Relaxed structures: In4Sb3As

One point defect at a time was put into In4Sb3As: In vacancy; As vacancy. The perfect cell has 32 atoms. Its lattice was held, and the atoms relaxed.

A neutral In vacancy in In4Sb3As (P-43m), 32-atom cell, spin-polarized, relaxed in PBEsol (VASP):
{"group": "R3m", "cell": {"a": 18.15, "c": 11.115}, "sites": [["As", "3a", 0, 0, 0.7791], ["As", "9b", 0.0004, 0.5002, 0.7477], ["In", "9b", 0.0762, 0.1525, 0.6723], ["In", "9b", 0.1671, 0.3341, 0.3248], ["In", "9b", 0.1728, 0.0864, 0.3248], ["In", "18c", 0.0027, 0.2431, 0.0072], ["Sb", "9b", 0.0827, 0.1655, 0.4171], ["Sb", "9b", 0.1344, 0.0672, 0.074], ["Sb", "18c", 0.0034, 0.2519, 0.7506]]}

A neutral As vacancy in In4Sb3As (P-43m), 32-atom cell, spin-polarized, relaxed in PBEsol (VASP):
{"group": "I-43m", "cell": {"a": 12.834}, "sites": [["As", "6b", 0, 0, 0.5], ["In", "8c", 0.1057, 0.1057, 0.8943], ["In", "24g", 0.1215, 0.1215, 0.3771], ["Sb", "24g", 0.0029, 0.2462, 0.7538]]}
